Relaxed structures: HfTiNi2Ge4

In HfTiNi2Ge4, every Ti atom was replaced by V, Mo or Ta. Each began in the structure of HfTiNi2Ge4, and the atoms and the lattice relaxed within its symmetry.

HfVNi2Ge4 (P4mm), spin-polarized, relaxed in PBEsol:
{"group": "P4mm", "cell": {"a": 3.674, "c": 8.559}, "sites": [["Ge", "1a", 0, 0, 0.5604], ["Ge", "1b", 0.5, 0.5, 0.9075], ["Ge", "2c", 0, 0.5, 0.2589], ["Hf", "1a", 0, 0, 0.0068], ["Ni", "2c", 0, 0.5, 0.7342], ["V", "1b", 0.5, 0.5, 0.4833]]}

HfVNi2Ge4 (P4mm), spin-polarized, relaxed in HSE06 (doubtful):
{"group": "P4mm", "cell": {"a": 3.738, "c": 8.589}, "sites": [["Ge", "1a", 0, 0, 0.5665], ["Ge", "1b", 0.5, 0.5, 0.9058], ["Ge", "2c", 0, 0.5, 0.2581], ["Hf", "1a", 0, 0, 0.0052], ["Ni", "2c", 0, 0.5, 0.7329], ["V", "1b", 0.5, 0.5, 0.4847]]}

HfMoNi2Ge4 (P4mm), spin-polarized, relaxed in PBEsol:
{"group": "P4mm", "cell": {"a": 3.673, "c": 8.703}, "sites": [["Ge", "1a", 0, 0, 0.5691], ["Ge", "1b", 0.5, 0.5, 0.9077], ["Ge", "2c", 0, 0.5, 0.2528], ["Hf", "1a", 0, 0, 0.0074], ["Mo", "1b", 0.5, 0.5, 0.4778], ["Ni", "2c", 0, 0.5, 0.7383]]}

HfMoNi2Ge4 (P4mm), spin-polarized, relaxed in HSE06:
{"group": "P4mm", "cell": {"a": 3.675, "c": 8.817}, "sites": [["Ge", "1a", 0, 0, 0.5701], ["Ge", "1b", 0.5, 0.5, 0.9063], ["Ge", "2c", 0, 0.5, 0.2535], ["Hf", "1a", 0, 0, 0.0095], ["Mo", "1b", 0.5, 0.5, 0.4744], ["Ni", "2c", 0, 0.5, 0.7385]]}

HfTaNi2Ge4 (P4mm), relaxed in PBEsol:
{"group": "P4mm", "cell": {"a": 3.713, "c": 8.69}, "sites": [["Ge", "1a", 0, 0, 0.5701], ["Ge", "1b", 0.5, 0.5, 0.9083], ["Ge", "2c", 0, 0.5, 0.2494], ["Hf", "1a", 0, 0, 0.0034], ["Ni", "2c", 0, 0.5, 0.7396], ["Ta", "1b", 0.5, 0.5, 0.4844]]}

HfTaNi2Ge4 (P4mm), relaxed in HSE06:
{"group": "P4mm", "cell": {"a": 3.742, "c": 8.705}, "sites": [["Ge", "1a", 0, 0, 0.5737], ["Ge", "1b", 0.5, 0.5, 0.9013], ["Ge", "2c", 0, 0.5, 0.2513], ["Hf", "1a", 0, 0, 0.0033], ["Ni", "2c", 0, 0.5, 0.7386], ["Ta", "1b", 0.5, 0.5, 0.4861]]}

HfVNi2Ge4 (P4mm), held on the lattice of HfTiNi2Ge4, spin-polarized, relaxed in r2SCAN:
{"group": "P4mm", "cell": {"a": 3.746, "c": 8.633}, "sites": [["Ge", "1a", 0, 0, 0.5677], ["Ge", "1b", 0.5, 0.5, 0.904], ["Ge", "2c", 0, 0.5, 0.2578], ["Hf", "1a", 0, 0, 0.0058], ["Ni", "2c", 0, 0.5, 0.7342], ["V", "1b", 0.5, 0.5, 0.4828]]}

HfVNi2Ge4 (P4mm), held on the lattice of HfTiNi2Ge4, spin-polarized, relaxed in PBEsol:
{"group": "P4mm", "cell": {"a": 3.732, "c": 8.525}, "sites": [["Ge", "1a", 0, 0, 0.5625], ["Ge", "1b", 0.5, 0.5, 0.9062], ["Ge", "2c", 0, 0.5, 0.2588], ["Hf", "1a", 0, 0, 0.0043], ["Ni", "2c", 0, 0.5, 0.7342], ["V", "1b", 0.5, 0.5, 0.4852]]}

HfVNi2Ge4 (P4mm), held on the lattice of HfTiNi2Ge4, spin-polarized, relaxed in HSE06 (doubtful):
{"group": "P4mm", "cell": {"a": 3.784, "c": 8.448}, "sites": [["Ge", "1a", 0, 0, 0.5665], ["Ge", "1b", 0.5, 0.5, 0.9067], ["Ge", "2c", 0, 0.5, 0.2581], ["Hf", "1a", 0, 0, 0.0028], ["Ni", "2c", 0, 0.5, 0.7329], ["V", "1b", 0.5, 0.5, 0.4862]]}
